Relaxed structures: CoSi2

In CoSi2, every Co atom was replaced by Ni or Ru. Each began in the structure of CoSi2, and the atoms and the lattice relaxed within its symmetry.

RuSi2 (Fm-3m), unstable to distortion according to a learned potential, relaxed in PBEsol (GPAW):
{"group": "Fm-3m", "cell": {"a": 5.639}, "sites": [["Ru", "4a", 0, 0, 0], ["Si", "8c", 0.25, 0.25, 0.25]]}

RuSi2 (Fm-3m), held on the lattice of CoSi2, relaxed in PBEsol (GPAW):
{"group": "Fm-3m", "cell": {"a": 5.326}, "sites": [["Ru", "4a", 0, 0, 0], ["Si", "8c", 0.25, 0.25, 0.25]]}
